Relaxed structures: In2Al2N3Sb

Hydrostatic pressure was applied to In2Al2N3Sb. The atoms and the lattice relaxed at each pressure.

In2Al2N3Sb (P3m1), unstable to distortion according to a learned potential, relaxed in rev-vdW-DF2 (VASP):
{"group": "P3m1", "cell": {"a": 3.239, "c": 14.684}, "sites": [["Al", "1b", "1/3", "2/3", 0.0474], ["Al", "1b", "1/3", "2/3", 0.4265], ["In", "1c", "2/3", "1/3", 0.2378], ["In", "1c", "2/3", "1/3", 0.8567], ["N", "1b", "1/3", "2/3", 0.1761], ["N", "1c", "2/3", "1/3", 0.0112], ["N", "1c", "2/3", "1/3", 0.3893], ["Sb", "1b", "1/3", "2/3", 0.615]]}

In2Al2N3Sb (P3m1), unstable to distortion according to a learned potential, relaxed in LDA (CP2K):
{"group": "P3m1", "cell": {"a": 3.196, "c": 14.478}, "sites": [["Al", "1b", "1/3", "2/3", 0.0468], ["Al", "1b", "1/3", "2/3", 0.4274], ["In", "1c", "2/3", "1/3", 0.2385], ["In", "1c", "2/3", "1/3", 0.8564], ["N", "1b", "1/3", "2/3", 0.1757], ["N", "1c", "2/3", "1/3", 0.0102], ["N", "1c", "2/3", "1/3", 0.3896], ["Sb", "1b", "1/3", "2/3", 0.6154]]}

In2Al2N3Sb (P3m1), at 0.5 GPa, relaxed in r2SCAN+D3(BJ) (VASP):
{"group": "P3m1", "cell": {"a": 3.207, "c": 14.603}, "sites": [["Al", "1b", "1/3", "2/3", 0.0479], ["Al", "1b", "1/3", "2/3", 0.4262], ["In", "1c", "2/3", "1/3", 0.2379], ["In", "1c", "2/3", "1/3", 0.8581], ["N", "1b", "1/3", "2/3", 0.176], ["N", "1c", "2/3", "1/3", 0.0114], ["N", "1c", "2/3", "1/3", 0.3887], ["Sb", "1b", "1/3", "2/3", 0.6137]]}

In2Al2N3Sb (P3m1), at 0.5 GPa, relaxed in rev-vdW-DF2 (VASP):
{"group": "P3m1", "cell": {"a": 3.234, "c": 14.627}, "sites": [["Al", "1b", "1/3", "2/3", 0.0468], ["Al", "1b", "1/3", "2/3", 0.4272], ["In", "1c", "2/3", "1/3", 0.238], ["In", "1c", "2/3", "1/3", 0.8556], ["N", "1b", "1/3", "2/3", 0.1759], ["N", "1c", "2/3", "1/3", 0.0105], ["N", "1c", "2/3", "1/3", 0.3898], ["Sb", "1b", "1/3", "2/3", 0.6162]]}

In2Al2N3Sb (P3m1), at 0.5 GPa, relaxed in LDA (CP2K):
{"group": "P3m1", "cell": {"a": 3.192, "c": 14.422}, "sites": [["Al", "1b", "1/3", "2/3", 0.0462], ["Al", "1b", "1/3", "2/3", 0.4281], ["In", "1c", "2/3", "1/3", 0.2387], ["In", "1c", "2/3", "1/3", 0.8552], ["N", "1b", "1/3", "2/3", 0.1755], ["N", "1c", "2/3", "1/3", 0.0095], ["N", "1c", "2/3", "1/3", 0.3902], ["Sb", "1b", "1/3", "2/3", 0.6166]]}

In2Al2N3Sb (P3m1), at 1 GPa, relaxed in r2SCAN+D3(BJ) (VASP):
{"group": "P3m1", "cell": {"a": 3.202, "c": 14.547}, "sites": [["Al", "1b", "1/3", "2/3", 0.0472], ["Al", "1b", "1/3", "2/3", 0.427], ["In", "1c", "2/3", "1/3", 0.2381], ["In", "1c", "2/3", "1/3", 0.8569], ["N", "1b", "1/3", "2/3", 0.1758], ["N", "1c", "2/3", "1/3", 0.0107], ["N", "1c", "2/3", "1/3", 0.3894], ["Sb", "1b", "1/3", "2/3", 0.615]]}

In2Al2N3Sb (P3m1), at 1 GPa, relaxed in rev-vdW-DF2 (VASP):
{"group": "P3m1", "cell": {"a": 3.229, "c": 14.579}, "sites": [["Al", "1b", "1/3", "2/3", 0.0464], ["Al", "1b", "1/3", "2/3", 0.4277], ["In", "1c", "2/3", "1/3", 0.2381], ["In", "1c", "2/3", "1/3", 0.8547], ["N", "1b", "1/3", "2/3", 0.1758], ["N", "1c", "2/3", "1/3", 0.01], ["N", "1c", "2/3", "1/3", 0.3903], ["Sb", "1b", "1/3", "2/3", 0.617]]}

In2Al2N3Sb (P3m1), at 1 GPa, relaxed in LDA (CP2K):
{"group": "P3m1", "cell": {"a": 3.187, "c": 14.375}, "sites": [["Al", "1b", "1/3", "2/3", 0.0457], ["Al", "1b", "1/3", "2/3", 0.4287], ["In", "1c", "2/3", "1/3", 0.2388], ["In", "1c", "2/3", "1/3", 0.8543], ["N", "1b", "1/3", "2/3", 0.1753], ["N", "1c", "2/3", "1/3", 0.0089], ["N", "1c", "2/3", "1/3", 0.3907], ["Sb", "1b", "1/3", "2/3", 0.6175]]}

In2Al2N3Sb (P3m1), at 2 GPa, relaxed in r2SCAN+D3(BJ) (VASP):
{"group": "P3m1", "cell": {"a": 3.193, "c": 14.454}, "sites": [["Al", "1b", "1/3", "2/3", 0.0463], ["Al", "1b", "1/3", "2/3", 0.4281], ["In", "1c", "2/3", "1/3", 0.2383], ["In", "1c", "2/3", "1/3", 0.8552], ["N", "1b", "1/3", "2/3", 0.1755], ["N", "1c", "2/3", "1/3", 0.0096], ["N", "1c", "2/3", "1/3", 0.3903], ["Sb", "1b", "1/3", "2/3", 0.6167]]}

In2Al2N3Sb (P3m1), at 2 GPa, relaxed in rev-vdW-DF2 (VASP):
{"group": "P3m1", "cell": {"a": 3.219, "c": 14.489}, "sites": [["Al", "1b", "1/3", "2/3", 0.0455], ["Al", "1b", "1/3", "2/3", 0.4288], ["In", "1c", "2/3", "1/3", 0.2384], ["In", "1c", "2/3", "1/3", 0.8531], ["N", "1b", "1/3", "2/3", 0.1755], ["N", "1c", "2/3", "1/3", 0.0089], ["N", "1c", "2/3", "1/3", 0.3912], ["Sb", "1b", "1/3", "2/3", 0.6186]]}

In2Al2N3Sb (P3m1), at 2 GPa, relaxed in LDA (CP2K):
{"group": "P3m1", "cell": {"a": 3.178, "c": 14.287}, "sites": [["Al", "1b", "1/3", "2/3", 0.0449], ["Al", "1b", "1/3", "2/3", 0.4298], ["In", "1c", "2/3", "1/3", 0.2391], ["In", "1c", "2/3", "1/3", 0.8526], ["N", "1b", "1/3", "2/3", 0.175], ["N", "1c", "2/3", "1/3", 0.0079], ["N", "1c", "2/3", "1/3", 0.3916], ["Sb", "1b", "1/3", "2/3", 0.6192]]}
